Relaxed structures: Ca2IrCuN

One point defect at a time was put into Ca2IrCuN: Cu vacancy; Ir vacancy; Cu interstitial. The perfect cell has 30 atoms. Its lattice was held, and the atoms relaxed.

A neutral Cu vacancy in Ca2IrCuN (P4/mmm), 30-atom cell, relaxed in r2SCAN:
{"group": "I4/mmm", "cell": {"a": 7.047, "c": 22.494}, "sites": [["Ca", "8f", 0.25, 0.25, 0.25], ["Ca", "16m", 0.2481, 0.2481, 0.416], ["Cu", "2b", 0, 0, 0.5], ["Cu", "4e", 0, 0, 0.1679], ["Cu", "4e", 0, 0, 0.3328], ["Ir", "4c", 0, 0.5, 0], ["Ir", "8g", 0, 0.5, 0.1666], ["N", "4d", 0, 0.5, 0.25], ["N", "8g", 0, 0.5, 0.0831]]}

A neutral Cu vacancy in Ca2IrCuN (P4/mmm), 30-atom cell, relaxed in PBEsol:
{"group": "I4/mmm", "cell": {"a": 6.965, "c": 22.426}, "sites": [["Ca", "8f", 0.25, 0.25, 0.25], ["Ca", "16m", 0.2481, 0.2481, 0.4159], ["Cu", "2b", 0, 0, 0.5], ["Cu", "4e", 0, 0, 0.1682], ["Cu", "4e", 0, 0, 0.333], ["Ir", "4c", 0, 0.5, 0], ["Ir", "8g", 0, 0.5, 0.1666], ["N", "4d", 0, 0.5, 0.25], ["N", "8g", 0, 0.5, 0.0831]]}

A neutral Ir vacancy in Ca2IrCuN (P4/mmm), 30-atom cell, relaxed in r2SCAN:
{"group": "I4/mmm", "cell": {"a": 7.047, "c": 22.494}, "sites": [["Ca", "8f", 0.25, 0.25, 0.25], ["Ca", "16m", 0.2477, 0.2477, 0.0838], ["Cu", "4c", 0, 0.5, 0], ["Cu", "8g", 0, 0.5, 0.1662], ["Ir", "2b", 0, 0, 0.5], ["Ir", "4e", 0, 0, 0.1673], ["Ir", "4e", 0, 0, 0.3329], ["N", "4e", 0, 0, 0.0838], ["N", "4e", 0, 0, 0.2508], ["N", "4e", 0, 0, 0.4157]]}

A neutral Ir vacancy in Ca2IrCuN (P4/mmm), 30-atom cell, relaxed in PBEsol:
{"group": "I4/mmm", "cell": {"a": 6.965, "c": 22.426}, "sites": [["Ca", "8f", 0.25, 0.25, 0.25], ["Ca", "16m", 0.2474, 0.2474, 0.0837], ["Cu", "4c", 0, 0.5, 0], ["Cu", "8g", 0, 0.5, 0.1663], ["Ir", "2b", 0, 0, 0.5], ["Ir", "4e", 0, 0, 0.1671], ["Ir", "4e", 0, 0, 0.3329], ["N", "4e", 0, 0, 0.0834], ["N", "4e", 0, 0, 0.2507], ["N", "4e", 0, 0, 0.4159]]}

A neutral Cu interstitial in Ca2IrCuN (P4/mmm), 30-atom cell, relaxed in r2SCAN:
31
Lattice="-4.9833 4.9833 0 -4.9833 -4.9833 0 4.9833 0 11.2469" pbc="T T T"
Ir -4.953 -4.8 0.041
Ir -5.134 -0.025 0.04
Cu -7.593 2.241 0.085
Cu -7.036 -2.366 0.2
Ca -4.891 2.54 1.701
Ca -7.486 -0.013 1.947
Ca -2.503 -0.013 1.865
N -5.007 0.054 1.904
N -0.024 0.054 1.907
Ca -4.891 -2.443 2.11
Cu -2.053 -2.366 3.612
Cu -2.61 2.241 3.726
Ir -0.151 -0.025 3.772
Ir -4.953 0.183 3.771
Ca -2.563 -4.724 5.23
N -5.053 0.116 5.643
N -0.075 0.072 5.64
Ca -2.568 -0.292 5.653
Ca -0.254 2.57 5.669
Ca -4.815 2.568 5.753
Cu -2.583 -3.067 7.529
Ir -5.187 0.112 7.529
Ir 0.022 0.157 7.529
Cu -2.405 1.692 7.529
Cu -2.571 3.952 7.529
Ca 0.169 -2.415 9.306
Ca -2.568 -0.292 9.405
N -5.053 0.116 9.416
N -0.075 0.072 9.418
Ca -0.254 2.57 9.389
Ca 2.421 0.259 9.829

A neutral Cu interstitial in Ca2IrCuN (P4/mmm), 30-atom cell, relaxed in PBEsol:
31
Lattice="-4.9251 4.9251 0 -4.9251 -4.9251 0 4.9251 0 11.2131" pbc="T T T"
Ir -4.883 -4.685 0.042
Ir -5.077 -0.052 0.04
Cu -7.589 2.175 0.078
Cu -6.819 -2.351 0.208
Ca -4.808 2.52 1.617
Ca -2.462 -0.022 1.847
N -4.937 0.066 1.898
N -0.012 0.066 1.902
Ca -7.387 -0.022 1.953
Ca -4.808 -2.405 2.183
Cu -1.893 -2.351 3.592
Cu -2.664 2.175 3.722
Ir -0.152 -0.052 3.76
Ir -4.883 0.24 3.758
Ca -2.54 -4.652 5.205
Ca -2.548 -0.321 5.625
N -4.995 0.131 5.625
N -0.084 0.075 5.623
Ca -0.301 2.547 5.651
Ca -4.751 2.551 5.772
Cu -2.591 -3.06 7.507
Ir -5.123 0.114 7.507
Ir 0.015 0.175 7.507
Cu -2.413 1.637 7.507
Cu -2.541 3.915 7.507
Ca 0.174 -2.374 9.241
Ca -2.548 -0.321 9.388
N -4.995 0.131 9.388
N -0.084 0.075 9.39
Ca -0.301 2.547 9.362
Ca 2.385 0.273 9.808
